Relaxed structures: CuSnSbSe3

One point defect at a time was put into CuSnSbSe3: Sb-on-Se antisite (next to 3 Cu); Sb vacancy; Sn interstitial. The perfect cell has 24 atoms. Its lattice was held, and the atoms relaxed.

CuSnSbSe3 (P21/m), relaxed in r2SCAN (our DFT code):
{"group": "P2_1/m", "cell": {"a": 8.779, "b": 3.981, "c": 9.003, "beta": 97.6}, "sites": [["Cu", "2e", 0.0625, 0.75, 0.0799], ["Sb", "2e", 0.331, 0.25, 0.358], ["Se", "2e", 0.1166, 0.75, 0.3558], ["Se", "2e", 0.2173, 0.25, 0.9971], ["Se", "2e", 0.3985, 0.25, 0.6535], ["Sn", "2e", 0.1785, 0.75, 0.7609]]}

CuSnSbSe3 (P21/m), relaxed in LDA (CP2K):
{"group": "P2_1/m", "cell": {"a": 8.197, "b": 3.978, "c": 8.758, "beta": 100.43}, "sites": [["Cu", "2e", 0.0697, 0.75, 0.0735], ["Sb", "2e", 0.3317, 0.25, 0.3543], ["Se", "2e", 0.094, 0.75, 0.3606], ["Se", "2e", 0.2353, 0.25, 0.0158], ["Se", "2e", 0.4191, 0.25, 0.6734], ["Sn", "2e", 0.1759, 0.75, 0.7628]]}

A neutral Sb-on-Se antisite (next to 3 Cu) in CuSnSbSe3 (P21/m), 24-atom cell, relaxed in r2SCAN (our DFT code):
24
Lattice="0 -7.9618 0 8.7776 0 0.1735 -1.3666 3.9809 8.8992" pbc="T T T"
Cu 0.555 -0.995 0.584
Cu 0.606 -4.976 0.69
Sn 6.644 -3.011 2.711
Sn 6.644 1.02 2.711
Se 4.717 -4.976 2.815
Se 0.513 -4.976 3.127
Se 0.541 -0.995 3.065
Se 4.757 -0.995 3.17
Sb 2.386 -3.008 3.252
Sb 2.386 1.018 3.252
Se 6.865 -2.995 5.656
Se 6.865 1.005 5.656
Se 2.646 -2.999 5.883
Se 2.646 1.009 5.883
Sb 4.956 -4.976 5.996
Sb 5.011 -0.995 5.978
Sn 0.592 -0.995 6.764
Sn 0.363 2.986 6.895
Cu 7.028 -2.971 8.528
Cu 7.028 0.981 8.528
Se 5.699 -0.995 8.829
Se 0.676 -2.946 8.892
Se 0.676 0.956 8.892
Sb 5.4 2.986 8.913

A neutral Sb-on-Se antisite (next to 3 Cu) in CuSnSbSe3 (P21/m), 24-atom cell, relaxed in PBEsol (our DFT code):
24
Lattice="0 -7.9849 0 8.2442 0 -0.0855 -1.542 3.9924 8.6935" pbc="T T T"
Se 1.931 -6.995 0.123
Se 1.931 -2.986 0.123
Cu 0.543 -4.991 0.593
Cu 0.431 -0.998 0.615
Sn 6.487 -6.963 2.082
Sn 6.487 -3.018 2.082
Se 4.273 -4.991 2.693
Se 4.323 -0.998 2.843
Sb 2.254 -2.998 3.031
Sb 2.254 1.002 3.031
Se 0.282 -4.991 3.087
Se 0.262 -0.998 3.117
Se 6.481 -2.978 5.47
Se 6.481 0.982 5.47
Sb 4.465 -4.991 5.567
Sb 4.455 -0.998 5.596
Se 2.447 -3.022 5.786
Se 2.447 1.025 5.786
Sn 0.196 -0.998 6.572
Sn 0.118 2.994 6.656
Cu 6.241 -2.999 7.981
Cu 6.241 1.003 7.981
Se 4.856 -0.998 8.5
Sb 4.54 2.994 8.511

A neutral Sb-on-Se antisite (next to 3 Cu) in CuSnSbSe3 (P21/m), 24-atom cell, relaxed in LDA (CP2K):
24
Lattice="0 -7.9567 0 8.1969 0 -0.0674 -1.515 3.9784 8.6262" pbc="T T T"
Se 1.949 -6.981 0.111
Se 1.949 -2.965 0.111
Cu 0.595 -4.973 0.52
Cu 0.471 -0.995 0.56
Sn 6.412 -3.005 2.18
Sn 6.412 1.016 2.18
Se 4.271 -4.973 2.667
Se 4.309 -0.995 2.826
Se 0.288 -4.973 3.028
Sb 2.24 -2.985 2.995
Sb 2.24 0.996 2.995
Se 0.27 -0.995 3.085
Se 6.458 -2.977 5.433
Se 6.458 0.988 5.433
Sb 4.417 -4.973 5.566
Sb 4.424 -0.995 5.593
Se 2.432 -3.002 5.753
Se 2.432 1.013 5.753
Sn 0.179 -0.995 6.456
Sn 0.125 2.984 6.565
Cu 6.221 -2.981 7.977
Cu 6.221 0.992 7.977
Se 4.858 -0.995 8.457
Sb 4.55 2.984 8.483

A neutral Sb vacancy in CuSnSbSe3 (P21/m), 24-atom cell, relaxed in r2SCAN (our DFT code):
23
Lattice="0 -7.9618 0 8.7776 0 0.1735 -1.3666 3.9809 8.8992" pbc="T T T"
Se 1.97 -7.053 0.092
Se 1.97 -2.899 0.092
Se 7.07 -0.995 0.25
Cu 0.659 -0.995 0.568
Se 4.432 -4.976 2.937
Se 4.454 -0.995 2.994
Sn 7.049 -2.956 3.114
Sn 7.049 0.965 3.114
Se 0.194 -4.976 3.207
Sb 2.647 -3.022 3.158
Se 0.221 -0.995 3.25
Sb 2.647 1.032 3.158
Se 2.399 -2.981 5.842
Se 2.399 0.991 5.842
Se 6.802 -2.991 5.852
Se 6.802 1.001 5.852
Sn 0.541 -4.976 6.129
Sn 0.389 -0.995 6.068
Sb 5.148 -0.995 6.188
Cu 6.938 -3.005 8.81
Cu -0.456 -0.995 8.821
Cu 6.938 1.014 8.81
Se 5.71 -0.995 8.852

A neutral Sb vacancy in CuSnSbSe3 (P21/m), 24-atom cell, relaxed in PBEsol (our DFT code):
23
Lattice="0 -7.9849 0 8.2442 0 -0.0855 -1.542 3.9924 8.6935" pbc="T T T"
Se 1.965 -7.033 0.168
Se 1.965 -2.948 0.168
Cu 0.625 -0.998 0.419
Sn 6.433 -2.911 2.292
Sn 6.433 0.915 2.292
Se 4.251 -0.998 2.908
Sb 2.308 -3.102 3.055
Se 0.183 -0.998 3.104
Sb 2.308 1.106 3.055
Se 0.215 -4.991 3.215
Se 4.217 -4.991 3.312
Se 6.365 -2.977 5.539
Se 6.365 0.981 5.539
Sb 4.441 -0.998 5.717
Se 2.19 -2.914 5.866
Sn 0.129 -0.998 5.889
Se 2.19 0.918 5.866
Sn 0.26 -4.991 6.082
Cu 6.194 -3.015 8.08
Cu 6.194 1.018 8.08
Se 4.965 -0.998 8.541
Cu -0.725 -0.998 8.631
Se 4.924 2.994 8.602

A neutral Sb vacancy in CuSnSbSe3 (P21/m), 24-atom cell, relaxed in LDA (CP2K):
23
Lattice="0 -7.9567 0 8.1969 0 -0.0674 -1.515 3.9784 8.6262" pbc="T T T"
Se 6.385 -0.995 -0.035
Se 1.885 -7.034 0.126
Se 1.885 -2.912 0.126
Cu 0.55 -0.995 0.494
Se 4.214 -4.973 2.519
Sn 6.41 -2.944 2.728
Sn 6.41 0.954 2.728
Se 4.232 -0.995 2.754
Sb 2.356 -3.066 3.021
Sb 2.356 1.077 3.021
Se 0.22 -4.973 3.099
Se 0.229 -0.995 3.108
Se 6.314 -2.992 5.499
Se 6.314 1.003 5.499
Sb 4.444 -0.995 5.699
Se 2.282 -2.982 5.771
Se 2.282 0.993 5.771
Sn 0.234 -0.995 5.913
Sn 0.324 -4.973 6.024
Cu 6.114 -3.015 8.164
Cu 6.114 1.026 8.164
Se 4.909 -0.995 8.41
Cu -0.751 -0.995 8.566

A neutral Sn interstitial in CuSnSbSe3 (P21/m), 24-atom cell, relaxed in r2SCAN (our DFT code):
25
Lattice="0 -7.9618 0 8.7776 0 0.1735 -1.3666 3.9809 8.8992" pbc="T T T"
Se 1.786 -2.986 0.052
Se 1.969 -6.967 0.249
Sn 4.966 -2.986 0.28
Cu 0.481 -4.992 0.449
Cu 0.481 -0.98 0.449
Se 4.251 -4.959 2.806
Se 4.251 -1.013 2.806
Se 0.115 -4.98 2.879
Sn 7.074 -2.986 2.876
Se 0.115 -0.992 2.879
Sb 2.483 0.995 2.973
Sn 7.032 0.995 3.146
Sb 2.495 -2.986 3.343
Se 7.26 -2.986 5.758
Sb 5.048 -4.976 5.942
Sb 5.048 -0.996 5.942
Se 7.304 0.995 5.919
Se 3.116 -2.986 6.051
Se 3.183 0.995 6.29
Sn 0.357 -0.967 6.714
Sn 0.357 2.957 6.714
Cu 7.186 -2.986 8.199
Se 5.476 -1.177 8.627
Se 5.476 3.168 8.627
Cu 6.483 0.995 8.953

A neutral Sn interstitial in CuSnSbSe3 (P21/m), 24-atom cell, relaxed in PBEsol (our DFT code):
25
Lattice="0 -7.9849 0 8.2442 0 -0.0855 -1.542 3.9924 8.6935" pbc="T T T"
Se 1.565 -2.994 0.043
Se 1.962 -6.987 0.117
Sn 4.499 -2.994 0.082
Cu 0.425 -5.07 0.629
Cu 0.425 -0.919 0.629
Sn 6.636 -2.994 2.496
Se 4.318 -4.911 2.606
Se 4.318 -1.078 2.606
Sn 6.431 0.998 2.55
Sb 2.388 0.998 2.888
Sb 2.237 -2.994 3.029
Se 0.288 -5.058 3.09
Se 0.288 -0.93 3.09
Se 6.493 -2.994 5.371
Se 6.487 0.998 5.421
Sb 4.495 -4.986 5.555
Sb 4.495 -1.003 5.555
Se 2.428 -2.994 5.754
Se 2.446 0.998 5.889
Sn 0.265 -0.97 6.461
Sn 0.265 2.966 6.461
Cu 6.436 -2.994 7.823
Se 4.806 -1.212 8.293
Se 4.806 3.208 8.293
Cu 5.794 0.998 8.474

A neutral Sn interstitial in CuSnSbSe3 (P21/m), 24-atom cell, relaxed in LDA (CP2K):
25
Lattice="0 -7.9567 0 8.1969 0 -0.0674 -1.515 3.9784 8.6262" pbc="T T T"
Se 1.565 -2.984 0.026
Se 1.956 -6.962 0.092
Sn 4.481 -2.984 0.083
Cu 0.427 -5.044 0.589
Cu 0.427 -0.923 0.589
Sn 6.605 -2.984 2.524
Se 4.306 -4.899 2.596
Se 4.306 -1.069 2.596
Sn 6.422 0.995 2.626
Sb 2.391 0.995 2.836
Se 0.276 -5.037 3.047
Sb 2.253 -2.984 3.006
Se 0.276 -0.931 3.047
Se 6.471 -2.984 5.363
Se 6.463 0.995 5.428
Sb 4.477 -4.961 5.536
Sb 4.477 -1.007 5.536
Se 2.424 -2.984 5.717
Se 2.441 0.995 5.846
Sn 0.285 -0.958 6.38
Sn 0.285 2.947 6.38
Cu 6.39 -2.984 7.808
Se 4.774 -1.209 8.251
Se 4.774 3.199 8.251
Cu 5.771 0.995 8.474
